Relaxed structures: HfZr3NbN5

One point defect at a time was put into HfZr3NbN5: N vacancy (site 4 of 5); Zr vacancy (site 3 of 3); O interstitial. The perfect cell has 30 atoms. Its lattice was held, and the atoms relaxed.

HfZr3NbN5 (R3m), relaxed in r2SCAN:
{"group": "R3m", "cell": {"a": 3.211, "c": 39.253}, "sites": [["Hf", "3a", 0, 0, 0.9003], ["N", "3a", 0, 0, 0.0011], ["N", "3a", 0, 0, 0.2017], ["N", "3a", 0, 0, 0.3985], ["N", "3a", 0, 0, 0.5999], ["N", "3a", 0, 0, 0.7987], ["Nb", "3a", 0, 0, 0.6996], ["Zr", "3a", 0, 0, 0.0984], ["Zr", "3a", 0, 0, 0.3018], ["Zr", "3a", 0, 0, 0.4998]]}

HfZr3NbN5 (R3m), relaxed in PBEsol:
{"group": "R3m", "cell": {"a": 3.188, "c": 38.993}, "sites": [["Hf", "3a", 0, 0, 0.0996], ["N", "3a", 0, 0, 0.2012], ["N", "3a", 0, 0, 0.3999], ["N", "3a", 0, 0, 0.6017], ["N", "3a", 0, 0, 0.7987], ["N", "3a", 0, 0, 0.9986], ["Nb", "3a", 0, 0, 0.3003], ["Zr", "3a", 0, 0, 0.5003], ["Zr", "3a", 0, 0, 0.6983], ["Zr", "3a", 0, 0, 0.9015]]}

A neutral N vacancy (site 4 of 5) in HfZr3NbN5 (R3m), 30-atom cell, relaxed in r2SCAN:
29
Lattice="4.8168 -2.781 0 -4.8168 -2.781 0 0 1.854 -13.0845" pbc="T T T"
N -1.561 -0.946 -13.021
N 1.606 -0.89 -13.038
N 4.772 -0.946 -13.021
Nb 1.606 -2.786 -11.926
Nb -1.62 -2.781 -11.716
Nb 0.015 0 -11.716
N 0.039 -1.88 -10.54
N 3.172 -1.88 -10.54
N -3.211 -1.798 -10.53
Zr -0.045 -3.734 -9.241
Zr -1.56 -0.953 -9.241
Zr 1.606 -0.874 -9.239
N -1.606 -2.781 -7.902
N 0 0 -7.902
Zr -3.211 -1.894 -6.543
Zr -0.033 -1.836 -6.548
Zr 3.245 -1.836 -6.548
N 0 -3.706 -5.153
N -1.606 -0.925 -5.153
N 1.606 -0.93 -5.154
Hf -1.606 -2.782 -3.922
Hf 1.606 -2.781 -3.923
Hf 0.001 -0.001 -3.922
N 0.007 -1.859 -2.629
N 3.204 -1.859 -2.629
N -3.211 -1.843 -2.624
Zr -0.005 -3.71 -1.226
Zr -1.601 -0.929 -1.226
Zr 1.606 -0.917 -1.223

A neutral N vacancy (site 4 of 5) in HfZr3NbN5 (R3m), 30-atom cell, relaxed in PBEsol:
29
Lattice="4.7816 -2.7606 0 -4.7816 -2.7606 0 0 1.8404 -12.9977" pbc="T T T"
N -1.573 -0.93 -12.929
N 1.594 -0.9 -12.941
N 4.761 -0.93 -12.929
Nb 1.594 -2.759 -11.78
Nb -1.6 -2.761 -11.666
Nb 0.006 -0.001 -11.666
N 0.029 -1.86 -10.467
N 3.158 -1.86 -10.467
N -3.188 -1.801 -10.465
Zr -0.053 -3.712 -9.182
Zr -1.541 -0.951 -9.182
Zr 1.594 -0.858 -9.182
N -1.594 -2.761 -7.846
N 0 0 -7.846
Zr -3.188 -1.894 -6.494
Zr -0.045 -1.816 -6.498
Zr 3.233 -1.816 -6.498
N 0.002 -3.678 -5.141
N -1.596 -0.917 -5.141
N 1.594 -0.927 -5.142
Hf -1.595 -2.761 -3.887
Hf 1.594 -2.762 -3.896
Hf 0.001 -0.001 -3.887
N -3.188 -1.83 -2.594
N 0.007 -1.845 -2.603
N 3.181 -1.845 -2.603
Zr -0.007 -3.681 -1.23
Zr -1.587 -0.92 -1.23
Zr 1.594 -0.916 -1.228

A neutral Zr vacancy (site 3 of 3) in HfZr3NbN5 (R3m), 30-atom cell, relaxed in r2SCAN:
29
Lattice="4.8168 -2.781 0 -4.8168 -2.781 0 0 1.854 -13.0845" pbc="T T T"
N -1.609 -0.92 -12.969
N 1.609 -0.92 -12.969
Nb -1.439 -2.875 -11.716
Nb 1.439 -2.875 -11.716
Nb 0 0.194 -11.723
N -3.153 -1.885 -10.55
N 3.153 -1.885 -10.55
N 0 -1.783 -10.554
Zr -1.606 -0.926 -9.203
Zr 1.606 -0.926 -9.203
N -1.678 -2.741 -7.847
N 1.678 -2.741 -7.847
N 0 -0.089 -7.843
Zr 0 -1.93 -6.598
Zr -3.279 -1.818 -6.598
Zr 3.279 -1.818 -6.598
N 0 -3.703 -5.174
N -1.611 -0.932 -5.212
N 1.611 -0.932 -5.212
Hf -1.592 -2.791 -3.931
Hf 1.592 -2.791 -3.931
Hf 0 0.016 -3.901
N 0 -1.87 -2.628
N -3.199 -1.848 -2.632
N 3.199 -1.848 -2.632
Zr -1.635 -0.938 -1.274
Zr 1.635 -0.938 -1.274
Zr 0 -3.683 -1.247
N 0 -0.007 -0.06

A neutral Zr vacancy (site 3 of 3) in HfZr3NbN5 (R3m), 30-atom cell, relaxed in PBEsol:
29
Lattice="4.7816 -2.7606 0 -4.7816 -2.7606 0 0 1.8404 -12.9977" pbc="T T T"
N -1.598 -0.915 -12.873
N 1.598 -0.915 -12.873
Nb -1.474 -2.831 -11.654
Nb 1.474 -2.831 -11.654
Nb 0 0.142 -11.661
N -3.152 -1.86 -10.485
N 3.152 -1.86 -10.485
N 0 -1.793 -10.49
Zr -1.595 -0.92 -9.151
Zr 1.595 -0.92 -9.151
N -1.654 -2.726 -7.802
N 1.654 -2.726 -7.802
N 0 -0.076 -7.798
Zr 0 -1.907 -6.555
Zr -3.245 -1.809 -6.555
Zr 3.245 -1.809 -6.555
N 0 -3.677 -5.151
N -1.598 -0.925 -5.186
N 1.598 -0.925 -5.186
Hf -1.583 -2.768 -3.901
Hf 1.583 -2.768 -3.901
Hf 0 0.012 -3.878
N -3.179 -1.836 -2.604
N 0 -1.85 -2.6
N 3.179 -1.836 -2.604
Zr -1.617 -0.929 -1.251
Zr 1.617 -0.929 -1.251
Zr 0 -3.659 -1.229
N 0 -0.004 -0.021

A neutral O interstitial in HfZr3NbN5 (R3m), 30-atom cell, relaxed in r2SCAN:
31
Lattice="4.8168 -2.781 0 -4.8168 -2.781 0 0 1.854 -13.0845" pbc="T T T"
N -0.001 -3.707 -13.072
N -1.605 -0.926 -13.072
N 1.606 -0.93 -12.639
Nb 1.606 -2.861 -11.773
Nb -1.539 -2.743 -11.774
Nb -0.067 0.038 -11.774
N -0.007 -1.858 -10.486
N 3.218 -1.858 -10.486
N -3.211 -1.848 -10.486
Zr 1.606 -0.925 -9.246
Zr 0 -3.708 -9.145
Zr -1.605 -0.927 -9.145
N -1.618 -2.788 -7.922
N 1.606 -2.768 -7.893
N 0.013 -0.007 -7.922
Zr -3.211 -1.883 -6.591
Zr -0.001 -1.84 -6.592
Zr 3.212 -1.84 -6.592
N 0.034 -3.689 -5.206
N 1.606 -0.964 -5.196
N -1.639 -0.908 -5.206
Hf -1.61 -2.783 -3.956
Hf 1.606 -2.777 -3.97
Hf 0.004 -0.002 -3.956
N -3.211 -2.133 -2.72
N -0.246 -1.714 -2.724
N 3.457 -1.714 -2.724
O 1.606 -2.778 -1.932
Zr -0.012 -3.715 -1.209
Zr -1.593 -0.934 -1.209
Zr 1.606 -0.91 -1.204

A neutral O interstitial in HfZr3NbN5 (R3m), 30-atom cell, relaxed in PBEsol:
31
Lattice="4.7816 -2.7606 0 -4.7816 -2.7606 0 0 1.8404 -12.9977" pbc="T T T"
N 0 -3.68 -12.965
N -1.594 -0.919 -12.965
N 1.594 -0.922 -12.569
Nb 1.594 -2.832 -11.681
Nb -1.533 -2.726 -11.684
Nb -0.061 0.034 -11.684
N -3.188 -1.848 -10.427
N 0.003 -1.837 -10.427
N 3.184 -1.837 -10.427
Zr 1.594 -0.92 -9.169
Zr 0.001 -3.68 -9.1
Zr -1.595 -0.92 -9.1
N -1.602 -2.765 -7.86
N 0.008 -0.005 -7.86
N 1.594 -2.752 -7.841
Zr -3.188 -1.857 -6.546
Zr 0 -1.832 -6.546
Zr 3.187 -1.832 -6.546
N 0.028 -3.666 -5.185
N -1.622 -0.906 -5.185
N 1.594 -0.949 -5.179
Hf -1.597 -2.762 -3.94
Hf 1.594 -2.758 -3.931
Hf 0.003 -0.002 -3.94
N -3.188 -2.091 -2.695
N -0.221 -1.715 -2.698
N 3.408 -1.715 -2.698
O 1.594 -2.757 -1.895
Zr -0.024 -3.695 -1.213
Zr -1.57 -0.934 -1.213
Zr 1.594 -0.89 -1.208
